Relaxed structures: MgZn5S3Te3

In MgZn5S3Te3, one S atom in 9 (next to 4 Zn) was replaced by P, Se or I. All runs used one cell of 36 atoms, in which the atoms and the lattice relaxed.

P substituting for S (next to 4 Zn) in MgZn5S3Te3 (P3m1), 1 in 9, relaxed in r2SCAN (VASP):
{"group": "P31m", "cell": {"a": 7.073, "c": 20.315}, "sites": [["Mg", "3c", 0, 0.6657, 0.1762], ["P", "1a", 0, 0, 0.4455], ["S", "2b", "1/3", "2/3", 0.4448], ["S", "3c", 0, 0.3327, 0.1375], ["S", "3c", 0, 0.6626, 0.295], ["Te", "1a", 0, 0, 0.7887], ["Te", "2b", "1/3", "2/3", 0.7914], ["Te", "3c", 0, 0.3373, 0.6081], ["Te", "3c", 0, 0.6669, 0.9709], ["Zn", "1a", 0, 0, 0.3325], ["Zn", "1a", 0, 0, 0.6576], ["Zn", "2b", "1/3", "2/3", 0.3292], ["Zn", "2b", "1/3", "2/3", 0.6621], ["Zn", "3c", 0, 0.3244, 0.4692], ["Zn", "3c", 0, 0.3332, 0.0246], ["Zn", "3c", 0, 0.669, 0.8421]]}

P substituting for S (next to 4 Zn) in MgZn5S3Te3 (P3m1), 1 in 9, relaxed in PBEsol (VASP):
{"group": "P31m", "cell": {"a": 7.028, "c": 20.199}, "sites": [["Mg", "3c", 0, 0.6656, 0.1763], ["P", "1a", 0, 0, 0.4462], ["S", "2b", "1/3", "2/3", 0.4456], ["S", "3c", 0, 0.3326, 0.1371], ["S", "3c", 0, 0.6629, 0.2959], ["Te", "1a", 0, 0, 0.7883], ["Te", "2b", "1/3", "2/3", 0.7908], ["Te", "3c", 0, 0.3371, 0.6075], ["Te", "3c", 0, 0.6668, 0.9703], ["Zn", "1a", 0, 0, 0.3327], ["Zn", "1a", 0, 0, 0.6577], ["Zn", "2b", "1/3", "2/3", 0.3298], ["Zn", "2b", "1/3", "2/3", 0.6617], ["Zn", "3c", 0, 0.3254, 0.4699], ["Zn", "3c", 0, 0.3332, 0.0241], ["Zn", "3c", 0, 0.6687, 0.842]]}

Se substituting for S (next to 4 Zn) in MgZn5S3Te3 (P3m1), 1 in 9, relaxed in r2SCAN (VASP):
{"group": "P31m", "cell": {"a": 7.136, "c": 20.101}, "sites": [["Mg", "3c", 0, 0.6659, 0.1726], ["S", "2b", "1/3", "2/3", 0.4444], ["S", "3c", 0, 0.3328, 0.138], ["S", "3c", 0, 0.6651, 0.2947], ["Se", "1a", 0, 0, 0.446], ["Te", "1a", 0, 0, 0.7895], ["Te", "2b", "1/3", "2/3", 0.7913], ["Te", "3c", 0, 0.3357, 0.6102], ["Te", "3c", 0, 0.6668, 0.9712], ["Zn", "1a", 0, 0, 0.3249], ["Zn", "1a", 0, 0, 0.6583], ["Zn", "2b", "1/3", "2/3", 0.3276], ["Zn", "2b", "1/3", "2/3", 0.6609], ["Zn", "3c", 0, 0.3333, 0.0222], ["Zn", "3c", 0, 0.3455, 0.4782], ["Zn", "3c", 0, 0.6679, 0.8406]]}

Se substituting for S (next to 4 Zn) in MgZn5S3Te3 (P3m1), 1 in 9, relaxed in PBEsol (VASP):
{"group": "P31m", "cell": {"a": 7.096, "c": 19.987}, "sites": [["Mg", "3c", 0, 0.6659, 0.1727], ["S", "2b", "1/3", "2/3", 0.4447], ["S", "3c", 0, 0.3328, 0.1377], ["S", "3c", 0, 0.6651, 0.2954], ["Se", "1a", 0, 0, 0.4464], ["Te", "1a", 0, 0, 0.789], ["Te", "2b", "1/3", "2/3", 0.7913], ["Te", "3c", 0, 0.3362, 0.6101], ["Te", "3c", 0, 0.6669, 0.9709], ["Zn", "1a", 0, 0, 0.3249], ["Zn", "1a", 0, 0, 0.6579], ["Zn", "2b", "1/3", "2/3", 0.3277], ["Zn", "2b", "1/3", "2/3", 0.6613], ["Zn", "3c", 0, 0.3333, 0.022], ["Zn", "3c", 0, 0.3459, 0.4781], ["Zn", "3c", 0, 0.6684, 0.8405]]}

I substituting for S (next to 4 Zn) in MgZn5S3Te3 (P3m1), 1 in 9, relaxed in r2SCAN (VASP):
{"group": "P31m", "cell": {"a": 7.218, "c": 20.188}, "sites": [["I", "1a", 0, 0, 0.4469], ["Mg", "3c", 0, 0.6653, 0.1707], ["S", "2b", "1/3", "2/3", 0.4427], ["S", "3c", 0, 0.3327, 0.1371], ["S", "3c", 0, 0.6656, 0.2925], ["Te", "1a", 0, 0, 0.7903], ["Te", "2b", "1/3", "2/3", 0.7946], ["Te", "3c", 0, 0.339, 0.6136], ["Te", "3c", 0, 0.6672, 0.972], ["Zn", "1a", 0, 0, 0.3074], ["Zn", "1a", 0, 0, 0.6584], ["Zn", "2b", "1/3", "2/3", 0.3221], ["Zn", "2b", "1/3", "2/3", 0.6652], ["Zn", "3c", 0, 0.3335, 0.0219], ["Zn", "3c", 0, 0.3907, 0.4831], ["Zn", "3c", 0, 0.6697, 0.8417]]}

I substituting for S (next to 4 Zn) in MgZn5S3Te3 (P3m1), 1 in 9, relaxed in PBEsol (VASP):
{"group": "P31m", "cell": {"a": 7.174, "c": 20.063}, "sites": [["I", "1a", 0, 0, 0.4475], ["Mg", "3c", 0, 0.6655, 0.1709], ["S", "2b", "1/3", "2/3", 0.4427], ["S", "3c", 0, 0.3328, 0.1369], ["S", "3c", 0, 0.6655, 0.2935], ["Te", "1a", 0, 0, 0.7897], ["Te", "2b", "1/3", "2/3", 0.7945], ["Te", "3c", 0, 0.3391, 0.6134], ["Te", "3c", 0, 0.6673, 0.9717], ["Zn", "1a", 0, 0, 0.3082], ["Zn", "1a", 0, 0, 0.658], ["Zn", "2b", "1/3", "2/3", 0.3222], ["Zn", "2b", "1/3", "2/3", 0.6651], ["Zn", "3c", 0, 0.3336, 0.0216], ["Zn", "3c", 0, 0.3886, 0.4829], ["Zn", "3c", 0, 0.67, 0.8416]]}
